Relaxed structures: CdZnSe2

In CdZnSe2, every Cd atom was replaced by Mg, Hg or Pb. Each began in the structure of CdZnSe2, and the atoms and the lattice relaxed within its symmetry.

CdZnSe2 (I-42d), relaxed in PBEsol (our DFT code):
{"group": "I-42d", "cell": {"a": 5.876, "c": 11.605}, "sites": [["Cd", "4a", 0, 0, 0], ["Se", "8d", 0.2229, 0.75, 0.625], ["Zn", "4b", 0, 0, 0.5]]}

CdZnSe2 (I-42d), relaxed in SCAN+rVV10 (VASP):
{"group": "I-42d", "cell": {"a": 5.889, "c": 11.615}, "sites": [["Cd", "4a", 0, 0, 0], ["Se", "8d", 0.2215, 0.75, 0.625], ["Zn", "4b", 0, 0, 0.5]]}

MgZnSe2 (I-42d), relaxed in SCAN+rVV10 (VASP):
{"group": "I-42d", "cell": {"a": 5.788, "c": 11.503}, "sites": [["Mg", "4a", 0, 0, 0], ["Se", "8d", 0.2346, 0.75, 0.625], ["Zn", "4b", 0, 0, 0.5]]}

HgZnSe2 (I-42d), relaxed in SCAN+rVV10 (VASP):
{"group": "I-42d", "cell": {"a": 5.892, "c": 11.668}, "sites": [["Hg", "4a", 0, 0, 0], ["Se", "8d", 0.219, 0.75, 0.625], ["Zn", "4b", 0, 0, 0.5]]}

PbZnSe2 (I-42d), unstable to distortion according to a learned potential, relaxed in SCAN+rVV10 (VASP):
{"group": "I-42d", "cell": {"a": 6.992, "c": 8.571}, "sites": [["Pb", "4a", 0, 0, 0], ["Se", "8d", 0.1894, 0.75, 0.625], ["Zn", "4b", 0, 0, 0.5]]}

HgZnSe2 (I-42d), held on the lattice of CdZnSe2, relaxed in PBEsol (our DFT code):
{"group": "I-42d", "cell": {"a": 5.876, "c": 11.605}, "sites": [["Hg", "4a", 0, 0, 0], ["Se", "8d", 0.2196, 0.75, 0.625], ["Zn", "4b", 0, 0, 0.5]]}

HgZnSe2 (I-42d), held on the lattice of CdZnSe2, relaxed in SCAN+rVV10 (VASP):
{"group": "I-42d", "cell": {"a": 5.889, "c": 11.615}, "sites": [["Hg", "4a", 0, 0, 0], ["Se", "8d", 0.219, 0.75, 0.625], ["Zn", "4b", 0, 0, 0.5]]}

HgZnSe2 (I-42d), held on the lattice of CdZnSe2, relaxed in HSE06 (our DFT code):
{"group": "I-42d", "cell": {"a": 5.94, "c": 11.747}, "sites": [["Hg", "4a", 0, 0, 0], ["Se", "8d", 0.2219, 0.75, 0.625], ["Zn", "4b", 0, 0, 0.5]]}
